Relaxed structures: Nb4WCr3N4

A uniaxial stress strained Nb4WCr3N4 along [100]. Positive strain is tensile. Indices refer to the conventional cell of the ordered crystal (Amm2). On the tetragonal axes of the simpler crystal in which Cr and W aren't told apart, [100] is of the type <100>. The atoms and the rest of the lattice relaxed, so that the only stress is the imposed one.

Nb4WCr3N4 (Amm2), relaxed in PBEsol:
{"group": "Amm2", "cell": {"a": 3.023, "b": 6.035, "c": 14.796}, "sites": [["Cr", "2b", 0.5, 0, 0.2939], ["Cr", "4d", 0, 0.2413, 0.2038], ["N", "2b", 0.5, 0, 0.4304], ["N", "2b", 0.5, 0, 0.9349], ["N", "4d", 0, 0.2494, 0.5691], ["Nb", "2b", 0.5, 0, 0.086], ["Nb", "2b", 0.5, 0, 0.5862], ["Nb", "4d", 0, 0.2461, 0.4156], ["W", "2b", 0.5, 0, 0.7917]]}

Nb4WCr3N4 (Amm2), relaxed in HSE06:
{"group": "Amm2", "cell": {"a": 3.011, "b": 6.018, "c": 14.893}, "sites": [["Cr", "2b", 0.5, 0, 0.294], ["Cr", "4d", 0, 0.2416, 0.2041], ["N", "2b", 0.5, 0, 0.4325], ["N", "2b", 0.5, 0, 0.9346], ["N", "4d", 0, 0.2499, 0.5675], ["Nb", "2b", 0.5, 0, 0.0884], ["Nb", "2b", 0.5, 0, 0.5882], ["Nb", "4d", 0, 0.2446, 0.4141], ["W", "2b", 0.5, 0, 0.7909]]}

Nb4WCr3N4 (Amm2), -0.5% uniaxial strain along [100], relaxed in r2SCAN:
{"group": "Amm2", "cell": {"a": 3.019, "b": 6.071, "c": 14.962}, "sites": [["Cr", "2b", 0.5, 0, 0.2938], ["Cr", "4d", 0, 0.2418, 0.204], ["N", "2b", 0.5, 0, 0.4313], ["N", "2b", 0.5, 0, 0.9351], ["N", "4d", 0, 0.2491, 0.5683], ["Nb", "2b", 0.5, 0, 0.0878], ["Nb", "2b", 0.5, 0, 0.5882], ["Nb", "4d", 0, 0.246, 0.4138], ["W", "2b", 0.5, 0, 0.7916]]}

Nb4WCr3N4 (Amm2), -0.5% uniaxial strain along [100], relaxed in PBEsol:
{"group": "Amm2", "cell": {"a": 3.008, "b": 6.048, "c": 14.806}, "sites": [["Cr", "2b", 0.5, 0, 0.2939], ["Cr", "4d", 0, 0.2411, 0.2038], ["N", "2b", 0.5, 0, 0.4304], ["N", "2b", 0.5, 0, 0.9349], ["N", "4d", 0, 0.2494, 0.569], ["Nb", "2b", 0.5, 0, 0.0861], ["Nb", "2b", 0.5, 0, 0.5863], ["Nb", "4d", 0, 0.2462, 0.4155], ["W", "2b", 0.5, 0, 0.7917]]}

Nb4WCr3N4 (Amm2), -0.5% uniaxial strain along [100], relaxed in HSE06:
{"group": "Amm2", "cell": {"a": 2.996, "b": 6.029, "c": 14.905}, "sites": [["Cr", "2b", 0.5, 0, 0.294], ["Cr", "4d", 0, 0.2414, 0.2041], ["N", "2b", 0.5, 0, 0.4325], ["N", "2b", 0.5, 0, 0.9346], ["N", "4d", 0, 0.2498, 0.5675], ["Nb", "2b", 0.5, 0, 0.0883], ["Nb", "2b", 0.5, 0, 0.5884], ["Nb", "4d", 0, 0.2447, 0.414], ["W", "2b", 0.5, 0, 0.7909]]}

Nb4WCr3N4 (Amm2), +0.5% uniaxial strain along [100], relaxed in r2SCAN:
{"group": "Amm2", "cell": {"a": 3.05, "b": 6.049, "c": 14.936}, "sites": [["Cr", "2b", 0.5, 0, 0.2938], ["Cr", "4d", 0, 0.2421, 0.2041], ["N", "2b", 0.5, 0, 0.4312], ["N", "2b", 0.5, 0, 0.9351], ["N", "4d", 0, 0.2491, 0.5684], ["Nb", "2b", 0.5, 0, 0.0877], ["Nb", "2b", 0.5, 0, 0.588], ["Nb", "4d", 0, 0.246, 0.4139], ["W", "2b", 0.5, 0, 0.7915]]}

Nb4WCr3N4 (Amm2), +0.5% uniaxial strain along [100], relaxed in PBEsol:
{"group": "Amm2", "cell": {"a": 3.038, "b": 6.024, "c": 14.784}, "sites": [["Cr", "2b", 0.5, 0, 0.2939], ["Cr", "4d", 0, 0.2415, 0.2038], ["N", "2b", 0.5, 0, 0.4304], ["N", "2b", 0.5, 0, 0.9349], ["N", "4d", 0, 0.2494, 0.5691], ["Nb", "2b", 0.5, 0, 0.086], ["Nb", "2b", 0.5, 0, 0.5861], ["Nb", "4d", 0, 0.2461, 0.4156], ["W", "2b", 0.5, 0, 0.7916]]}

Nb4WCr3N4 (Amm2), +0.5% uniaxial strain along [100], relaxed in HSE06:
{"group": "Amm2", "cell": {"a": 3.027, "b": 6.008, "c": 14.879}, "sites": [["Cr", "2b", 0.5, 0, 0.294], ["Cr", "4d", 0, 0.2416, 0.2042], ["N", "2b", 0.5, 0, 0.4325], ["N", "2b", 0.5, 0, 0.9346], ["N", "4d", 0, 0.2499, 0.5676], ["Nb", "2b", 0.5, 0, 0.0883], ["Nb", "2b", 0.5, 0, 0.5881], ["Nb", "4d", 0, 0.2446, 0.4141], ["W", "2b", 0.5, 0, 0.7908]]}

Nb4WCr3N4 (Amm2), +1% uniaxial strain along [100], relaxed in r2SCAN:
{"group": "Amm2", "cell": {"a": 3.065, "b": 6.038, "c": 14.922}, "sites": [["Cr", "2b", 0.5, 0, 0.2938], ["Cr", "4d", 0, 0.2422, 0.2041], ["N", "2b", 0.5, 0, 0.4312], ["N", "2b", 0.5, 0, 0.935], ["N", "4d", 0, 0.2492, 0.5684], ["Nb", "2b", 0.5, 0, 0.0876], ["Nb", "2b", 0.5, 0, 0.5878], ["Nb", "4d", 0, 0.2459, 0.414], ["W", "2b", 0.5, 0, 0.7915]]}

Nb4WCr3N4 (Amm2), +1% uniaxial strain along [100], relaxed in PBEsol:
{"group": "Amm2", "cell": {"a": 3.053, "b": 6.012, "c": 14.772}, "sites": [["Cr", "2b", 0.5, 0, 0.2939], ["Cr", "4d", 0, 0.2417, 0.2039], ["N", "2b", 0.5, 0, 0.4303], ["N", "2b", 0.5, 0, 0.9348], ["N", "4d", 0, 0.2494, 0.5692], ["Nb", "2b", 0.5, 0, 0.0859], ["Nb", "2b", 0.5, 0, 0.586], ["Nb", "4d", 0, 0.246, 0.4157], ["W", "2b", 0.5, 0, 0.7916]]}

Nb4WCr3N4 (Amm2), +1% uniaxial strain along [100], relaxed in HSE06:
{"group": "Amm2", "cell": {"a": 3.042, "b": 5.997, "c": 14.865}, "sites": [["Cr", "2b", 0.5, 0, 0.2941], ["Cr", "4d", 0, 0.2418, 0.2042], ["N", "2b", 0.5, 0, 0.4324], ["N", "2b", 0.5, 0, 0.9345], ["N", "4d", 0, 0.25, 0.5676], ["Nb", "2b", 0.5, 0, 0.0882], ["Nb", "2b", 0.5, 0, 0.588], ["Nb", "4d", 0, 0.2446, 0.4142], ["W", "2b", 0.5, 0, 0.7908]]}

Nb4WCr3N4 (Amm2), +1% uniaxial strain along [100], other dimensions held, relaxed in r2SCAN:
{"group": "Amm2", "cell": {"a": 3.065, "b": 6.06, "c": 14.947}, "sites": [["Cr", "2b", 0.5, 0, 0.2938], ["Cr", "4d", 0, 0.2421, 0.2041], ["N", "2b", 0.5, 0, 0.4311], ["N", "2b", 0.5, 0, 0.9349], ["N", "4d", 0, 0.2491, 0.5685], ["Nb", "2b", 0.5, 0, 0.0876], ["Nb", "2b", 0.5, 0, 0.5879], ["Nb", "4d", 0, 0.2459, 0.4139], ["W", "2b", 0.5, 0, 0.7915]]}

Nb4WCr3N4 (Amm2), +1% uniaxial strain along [100], other dimensions held, relaxed in PBEsol:
{"group": "Amm2", "cell": {"a": 3.053, "b": 6.035, "c": 14.796}, "sites": [["Cr", "2b", 0.5, 0, 0.2939], ["Cr", "4d", 0, 0.2416, 0.2039], ["N", "2b", 0.5, 0, 0.4302], ["N", "2b", 0.5, 0, 0.9348], ["N", "4d", 0, 0.2494, 0.5692], ["Nb", "2b", 0.5, 0, 0.0859], ["Nb", "2b", 0.5, 0, 0.586], ["Nb", "4d", 0, 0.2459, 0.4157], ["W", "2b", 0.5, 0, 0.7916]]}

Nb4WCr3N4 (Amm2), +1% uniaxial strain along [100], other dimensions held, relaxed in HSE06:
{"group": "Amm2", "cell": {"a": 3.042, "b": 6.019, "c": 14.894}, "sites": [["Cr", "2b", 0.5, 0, 0.294], ["Cr", "4d", 0, 0.2419, 0.2042], ["N", "2b", 0.5, 0, 0.4324], ["N", "2b", 0.5, 0, 0.9344], ["N", "4d", 0, 0.25, 0.5677], ["Nb", "2b", 0.5, 0, 0.0882], ["Nb", "2b", 0.5, 0, 0.588], ["Nb", "4d", 0, 0.2444, 0.4142], ["W", "2b", 0.5, 0, 0.7908]]}
